Relaxed structures: TiNi2Si2

In TiNi2Si2, every Ti atom was replaced by V, Nb, Hf or Ta. Each began in the structure of TiNi2Si2, and the atoms and the lattice relaxed within its symmetry.

TiNi2Si2 (I4/mmm), relaxed in BLYP (VASP):
{"group": "I4/mmm", "cell": {"a": 3.703, "c": 9.955}, "sites": [["Ni", "4d", 0, 0.5, 0.25], ["Si", "4e", 0, 0, 0.3847], ["Ti", "2a", 0, 0, 0]]}

TiNi2Si2 (I4/mmm), relaxed in N12 (VASP):
{"group": "I4/mmm", "cell": {"a": 3.567, "c": 9.875}, "sites": [["Ni", "4d", 0, 0.5, 0.25], ["Si", "4e", 0, 0, 0.3868], ["Ti", "2a", 0, 0, 0]]}

TiNi2Si2 (I4/mmm), relaxed in HISS (our DFT code):
{"group": "I4/mmm", "cell": {"a": 3.575, "c": 9.744}, "sites": [["Ni", "4d", 0, 0.5, 0.25], ["Si", "4e", 0, 0, 0.3845], ["Ti", "2a", 0, 0, 0]]}

TiNi2Si2 (I4/mmm), relaxed in LDA (SIESTA):
{"group": "I4/mmm", "cell": {"a": 3.549, "c": 9.818}, "sites": [["Ni", "4d", 0, 0.5, 0.25], ["Si", "4e", 0, 0, 0.386], ["Ti", "2a", 0, 0, 0]]}

VNi2Si2 (I4/mmm), spin-polarized, relaxed in BLYP (VASP):
{"group": "I4/mmm", "cell": {"a": 3.578, "c": 10.285}, "sites": [["Ni", "4d", 0, 0.5, 0.25], ["Si", "4e", 0, 0, 0.3884], ["V", "2a", 0, 0, 0]]}

VNi2Si2 (I4/mmm), spin-polarized, relaxed in N12 (VASP):
{"group": "I4/mmm", "cell": {"a": 3.457, "c": 10.131}, "sites": [["Ni", "4d", 0, 0.5, 0.25], ["Si", "4e", 0, 0, 0.3898], ["V", "2a", 0, 0, 0]]}

VNi2Si2 (I4/mmm), spin-polarized, relaxed in HSE06 (our DFT code):
{"group": "I4/mmm", "cell": {"a": 3.457, "c": 10.198}, "sites": [["Ni", "4d", 0, 0.5, 0.25], ["Si", "4e", 0, 0, 0.3895], ["V", "2a", 0, 0, 0]]}

VNi2Si2 (I4/mmm), spin-polarized, relaxed in HISS (our DFT code):
{"group": "I4/mmm", "cell": {"a": 3.494, "c": 10.095}, "sites": [["Ni", "4d", 0, 0.5, 0.25], ["Si", "4e", 0, 0, 0.3882], ["V", "2a", 0, 0, 0]]}

NbNi2Si2 (I4/mmm), relaxed in BLYP (VASP):
{"group": "I4/mmm", "cell": {"a": 3.683, "c": 10.093}, "sites": [["Nb", "2a", 0, 0, 0], ["Ni", "4d", 0, 0.5, 0.25], ["Si", "4e", 0, 0, 0.3837]]}

NbNi2Si2 (I4/mmm), relaxed in N12 (VASP):
{"group": "I4/mmm", "cell": {"a": 3.586, "c": 9.902}, "sites": [["Nb", "2a", 0, 0, 0], ["Ni", "4d", 0, 0.5, 0.25], ["Si", "4e", 0, 0, 0.3847]]}

HfNi2Si2 (I4/mmm), relaxed in BLYP (VASP):
{"group": "I4/mmm", "cell": {"a": 3.821, "c": 9.751}, "sites": [["Hf", "2a", 0, 0, 0], ["Ni", "4d", 0, 0.5, 0.25], ["Si", "4e", 0, 0, 0.3805]]}

HfNi2Si2 (I4/mmm), relaxed in N12 (VASP):
{"group": "I4/mmm", "cell": {"a": 3.711, "c": 9.605}, "sites": [["Hf", "2a", 0, 0, 0], ["Ni", "4d", 0, 0.5, 0.25], ["Si", "4e", 0, 0, 0.3815]]}

TaNi2Si2 (I4/mmm), relaxed in BLYP (VASP):
{"group": "I4/mmm", "cell": {"a": 3.668, "c": 10.073}, "sites": [["Ni", "4d", 0, 0.5, 0.25], ["Si", "4e", 0, 0, 0.3844], ["Ta", "2a", 0, 0, 0]]}

TaNi2Si2 (I4/mmm), relaxed in N12 (VASP):
{"group": "I4/mmm", "cell": {"a": 3.582, "c": 9.881}, "sites": [["Ni", "4d", 0, 0.5, 0.25], ["Si", "4e", 0, 0, 0.385], ["Ta", "2a", 0, 0, 0]]}

TaNi2Si2 (I4/mmm), relaxed in HISS (our DFT code):
{"group": "I4/mmm", "cell": {"a": 3.566, "c": 9.768}, "sites": [["Ni", "4d", 0, 0.5, 0.25], ["Si", "4e", 0, 0, 0.383], ["Ta", "2a", 0, 0, 0]]}

HfNi2Si2 (I4/mmm), held on the lattice of TiNi2Si2, relaxed in r2SCAN (our DFT code):
{"group": "I4/mmm", "cell": {"a": 3.589, "c": 9.88}, "sites": [["Hf", "2a", 0, 0, 0], ["Ni", "4d", 0, 0.5, 0.25], ["Si", "4e", 0, 0, 0.3842]]}

HfNi2Si2 (I4/mmm), held on the lattice of TiNi2Si2, relaxed in PBEsol (our DFT code):
{"group": "I4/mmm", "cell": {"a": 3.573, "c": 9.885}, "sites": [["Hf", "2a", 0, 0, 0], ["Ni", "4d", 0, 0.5, 0.25], ["Si", "4e", 0, 0, 0.3846]]}

HfNi2Si2 (I4/mmm), held on the lattice of TiNi2Si2, relaxed in BLYP (VASP):
{"group": "I4/mmm", "cell": {"a": 3.702, "c": 9.957}, "sites": [["Hf", "2a", 0, 0, 0], ["Ni", "4d", 0, 0.5, 0.25], ["Si", "4e", 0, 0, 0.3836]]}

HfNi2Si2 (I4/mmm), held on the lattice of TiNi2Si2, relaxed in N12 (VASP):
{"group": "I4/mmm", "cell": {"a": 3.567, "c": 9.875}, "sites": [["Hf", "2a", 0, 0, 0], ["Ni", "4d", 0, 0.5, 0.25], ["Si", "4e", 0, 0, 0.3855]]}

HfNi2Si2 (I4/mmm), held on the lattice of TiNi2Si2, relaxed in HSE06 (our DFT code):
{"group": "I4/mmm", "cell": {"a": 3.586, "c": 9.826}, "sites": [["Hf", "2a", 0, 0, 0], ["Ni", "4d", 0, 0.5, 0.25], ["Si", "4e", 0, 0, 0.3835]]}

HfNi2Si2 (I4/mmm), held on the lattice of TiNi2Si2, relaxed in HISS (our DFT code):
{"group": "I4/mmm", "cell": {"a": 3.573, "c": 9.75}, "sites": [["Hf", "2a", 0, 0, 0], ["Ni", "4d", 0, 0.5, 0.25], ["Si", "4e", 0, 0, 0.383]]}
